Y3Ni3Sb4 (I-43d)

The starting structure is that of Ce3Au3Bi4 (I-43d), with Au replaced by Ni, Ce replaced by Y, and Bi replaced by Sb.

Method
VASP relaxed the atoms and the lattice in PBE, with PBE PAW potentials (Ni_pv, Y_sv, Sb), a 520 eV cutoff, Gaussian smearing of 0.1 eV and 4×4×4 k-points along the computed cell's own vectors. The spins are collinear and spin–orbit coupling is left out, so no moment has an orbital part. An atom's moment is the part within a sphere round it, so the atoms' moments needn't add up to the cell's.

Computing times, on virtual CPUs of a shared server
Method | k-points | Work | Runs | Total CPU time
PBE (VASP) | 4×4×4 | 1 cell of 20 atoms, relaxed | 4 | 3.3 h
A total includes any relaxation, mostly from another method's geometry, and further runs for band edges, spin states, other properties or references, whose cells and meshes can differ.

The PBE formation energy is against the pure elements, each relaxed by the same method, and has no fitted corrections. In a test on known compounds, such values lay typically 0.05 eV per atom from measured enthalpies, and over 0.18 in one case of ten. It doesn't show whether the crystal is stable against other compounds.

Results
Property | Method and value
Net spin moment of the 20-atom cell | PBE gives 0.00 μB
Formation energy | PBE gives −0.811 eV/atom
Volume | PBE gives 21.35 Å³ per atom

In PBE the state given has no atom with a moment of 0.1 μB or more, and no gap or one of under 0.1 eV. Its spins started with sizes of 1.5 μB on Ni. The crystal was first relaxed from a start with parallel spins, and two other patterns of signs were then tried at that geometry. Both ended with much the same moments as the first. An order that wasn't tried may lie lower. The relaxation kept the symmetry of the atoms and their starting spins. Any distortions of under 0.02 Å were then averaged out.

Structure
The crystal is cubic, I-43d (No. 220), with a = 9.487 Å. These and the sites are of the conventional cell, and the computed one has 20 atoms.

Element | Site | Position | Spin moment in PBE (μB)
Ni | 12a | 0, 1/4, 0.3750 | 0.00
Y | 12b | 0, 1/4, 0.8750 | 0.00
Sb | 16c | 0.1785, 0.1785, 0.1785 | 0.00